Relaxed structures: WMo7

Shear strain was applied to WMo7 between [001] and [010]. The strain is the decrease of the right angle between them, in hundredths of a radian. Indices refer to the conventional cell of the ordered crystal (P2/m). On the cubic axes of the simpler crystal in which Mo and W aren't told apart, [001] is of the type <311> and [010] is of the type <110>. Only the atoms relaxed in the strained cells.

WMo7 (P2/m), relaxed in PBEsol (GPAW):
{"group": "P2/m", "cell": {"a": 2.714, "b": 8.858, "c": 5.192, "beta": 100.03}, "sites": [["Mo", "1a", 0, 0, 0], ["Mo", "1b", 0, 0.5, 0], ["Mo", "1h", 0.5, 0.5, 0.5], ["Mo", "4o", 0.249, 0.2504, 0.75], ["W", "1g", 0.5, 0, 0.5]]}

WMo7 (P2/m), +1.2% shear strain between [001] and [010], relaxed in PBEsol (GPAW):
{"group": "P-1", "cell": {"a": 2.714, "b": 5.192, "c": 8.858, "alpha": 89.31, "beta": 89.88, "gamma": 79.97}, "sites": [["Mo", "1a", 0, 0, 0], ["Mo", "1b", 0, 0, 0.5], ["Mo", "1h", 0.5, 0.5, 0.5], ["Mo", "2i", 0.2489, 0.2499, 0.2504], ["Mo", "2i", 0.2491, 0.2501, 0.7496], ["W", "1e", 0.5, 0.5, 0]]}

WMo7 (P2/m), +2.4% shear strain between [001] and [010], relaxed in PBEsol (GPAW):
{"group": "P-1", "cell": {"a": 2.714, "b": 5.192, "c": 8.858, "alpha": 88.62, "beta": 89.76, "gamma": 79.97}, "sites": [["Mo", "1a", 0, 0, 0], ["Mo", "1b", 0, 0, 0.5], ["Mo", "1h", 0.5, 0.5, 0.5], ["Mo", "2i", 0.2488, 0.2498, 0.2505], ["Mo", "2i", 0.2493, 0.2503, 0.7497], ["W", "1e", 0.5, 0.5, 0]]}

WMo7 (P2/m), +3.6% shear strain between [001] and [010], relaxed in PBEsol (GPAW):
{"group": "P-1", "cell": {"a": 2.714, "b": 5.193, "c": 8.859, "alpha": 87.94, "beta": 89.64, "gamma": 79.97}, "sites": [["Mo", "1a", 0, 0, 0], ["Mo", "1b", 0, 0, 0.5], ["Mo", "1h", 0.5, 0.5, 0.5], ["Mo", "2i", 0.2486, 0.2497, 0.2505], ["Mo", "2i", 0.2494, 0.2504, 0.7497], ["W", "1e", 0.5, 0.5, 0]]}
